Relaxed structures: BaZrO3

In BaZrO3, every O atom was replaced by S or Se. Each began in the structure of BaZrO3, and the atoms and the lattice relaxed within its symmetry.

BaZrO3 (I4/mcm), relaxed in N12 (VASP):
{"group": "I4/mcm", "cell": {"a": 5.895, "c": 8.342}, "sites": [["Ba", "4b", 0, 0.5, 0.25], ["O", "4a", 0, 0, 0.25], ["O", "8h", 0.2411, 0.2589, 0.5], ["Zr", "4c", 0, 0, 0]]}

BaZrS3 (I4/mcm), relaxed in HSE06 (VASP):
{"group": "I4/mcm", "cell": {"a": 6.972, "c": 10.2}, "sites": [["Ba", "4b", 0, 0.5, 0.25], ["S", "4a", 0, 0, 0.25], ["S", "8h", 0.1944, 0.3056, 0.5], ["Zr", "4c", 0, 0, 0]]}

BaZrS3 (I4/mcm), relaxed in PBEsol (VASP):
{"group": "I4/mcm", "cell": {"a": 6.895, "c": 10.163}, "sites": [["Ba", "4b", 0, 0.5, 0.25], ["S", "4a", 0, 0, 0.25], ["S", "8h", 0.1892, 0.3108, 0.5], ["Zr", "4c", 0, 0, 0]]}

BaZrS3 (I4/mcm), relaxed in r2SCAN (VASP):
{"group": "I4/mcm", "cell": {"a": 6.996, "c": 10.242}, "sites": [["Ba", "4b", 0, 0.5, 0.25], ["S", "4a", 0, 0, 0.25], ["S", "8h", 0.1947, 0.3053, 0.5], ["Zr", "4c", 0, 0, 0]]}

BaZrS3 (I4/mcm), relaxed in N12 (VASP):
{"group": "I4/mcm", "cell": {"a": 6.903, "c": 10.091}, "sites": [["Ba", "4b", 0, 0.5, 0.25], ["S", "4a", 0, 0, 0.25], ["S", "8h", 0.1951, 0.3049, 0.5], ["Zr", "4c", 0, 0, 0]]}

BaZrSe3 (I4/mcm), relaxed in HSE06 (VASP):
{"group": "I4/mcm", "cell": {"a": 7.243, "c": 10.733}, "sites": [["Ba", "4b", 0, 0.5, 0.25], ["Se", "4a", 0, 0, 0.25], ["Se", "8h", 0.1864, 0.3136, 0.5], ["Zr", "4c", 0, 0, 0]]}

BaZrSe3 (I4/mcm), relaxed in PBEsol (VASP):
{"group": "I4/mcm", "cell": {"a": 7.159, "c": 10.698}, "sites": [["Ba", "4b", 0, 0.5, 0.25], ["Se", "4a", 0, 0, 0.25], ["Se", "8h", 0.1815, 0.3185, 0.5], ["Zr", "4c", 0, 0, 0]]}

BaZrSe3 (I4/mcm), relaxed in N12 (VASP):
{"group": "I4/mcm", "cell": {"a": 7.184, "c": 10.641}, "sites": [["Ba", "4b", 0, 0.5, 0.25], ["Se", "4a", 0, 0, 0.25], ["Se", "8h", 0.1871, 0.3129, 0.5], ["Zr", "4c", 0, 0, 0]]}

BaZrSe3 (I4/mcm), relaxed in r2SCAN0 (VASP):
{"group": "I4/mcm", "cell": {"a": 7.239, "c": 10.722}, "sites": [["Ba", "4b", 0, 0.5, 0.25], ["Se", "4a", 0, 0, 0.25], ["Se", "8h", 0.1882, 0.3118, 0.5], ["Zr", "4c", 0, 0, 0]]}

BaZrSe3 (I4/mcm), relaxed in AM05 (SIESTA):
{"group": "I4/mcm", "cell": {"a": 7.184, "c": 10.724}, "sites": [["Ba", "4b", 0, 0.5, 0.25], ["Se", "4a", 0, 0, 0.25], ["Se", "8h", 0.1836, 0.3164, 0.5], ["Zr", "4c", 0, 0, 0]]}
